Co4NiAl3 (Cmmm)

Co4NiAl3 was modelled from Co5Al3 (Cmmm) by replacing 20% of the Co by Ni in an ordered pattern.

How was it computed?
PBEsol: plane-wave DFT (VASP), gave the structure
SevenNet-0: machine-learned potential, relaxed for itself
r2SCAN: meta-GGA DFT (VASP), at the PBEsol geometry

Computing times, on virtual CPUs of a shared Intel Xeon server
Method | k-points | One run
PBEsol (VASP) | 9×9×10 | not given
r2SCAN (VASP) | 9×9×10 | not given
SevenNet-0 | n/a | under 1 s on 1 CPU
PBEsol+DMFT (w2dynamics) | 8×8×8 | 16 min on 8 CPUs
One run is the wall time to compute the 8-atom cell from scratch, at fixed geometry with those k-points, plus any analysis of its bands, orbitals and charges, which differs between methods. DMFT's k-points and times are for primitive cells, which can have fewer atoms, and one run covers its bands and all the iterations of its loop.

The anisotropy is the energy with the spins across an axis, as a mean over such directions, less that with them along it. Here that axis is the orthorhombic axis of 7.92 Å. It is the spin-orbit part alone, with no dipolar or shape energy, for a perfectly ordered crystal at 0 K, from the magnetic force theorem on a finer k-mesh than the one listed (in the first method, 14×14×16). In tests on 17 metals, PBEsol gave the measured sign for 16, but came within a factor of two for only 10. The spins were started parallel, and another order may lie lower.

Where are the atoms?
The crystal is orthorhombic (Cmmm). Its primitive cell in fractional coordinates:
a, b, c = 4.855, 4.855, 3.958 Å; α, β, γ = 90°, 90°, 109.36°
Al 0.5 0.5 0
Al 0.7562 0.2438 0.5
Al 0.2438 0.7562 0.5
Ni 0 0 0
Co 0 0.5 0
Co 0.5 0 0
Co 0.251 0.251 0.5
Co 0.749 0.749 0.5

What is known of its stability?
At 0 K, SevenNet-0 finds no imaginary vibration in a supercell of 64 atoms.

What does the calculation predict?
Property | Method and value
Formation energy (eV/atom) | PBEsol gives −0.430, SevenNet-0 gives −0.426
Spin moment per atom (μB) | PBEsol gives 0.21, r2SCAN gives 0.37
Volume per atom (Å³) | PBEsol gives 11.00, SevenNet-0 gives 11.50
Magnetocrystalline anisotropy (positive for an easy axis), in meV/atom | PBEsol gives −0.013

It has no band gap in PBEsol, and the states at the Fermi level are mainly Co d and Ni d. Dynamical mean-field theory (PBEsol+DMFT in w2dynamics; U = 7.3 eV and J = 0.88 eV on Co d; U = 8.5 eV and J = 0.93 eV on Ni d) describes the paramagnet at 600 K. Such results depend on U and J. The paramagnet is a Fermi liquid. It has a mass enhancement of 1.7 and no large unscreened d moment.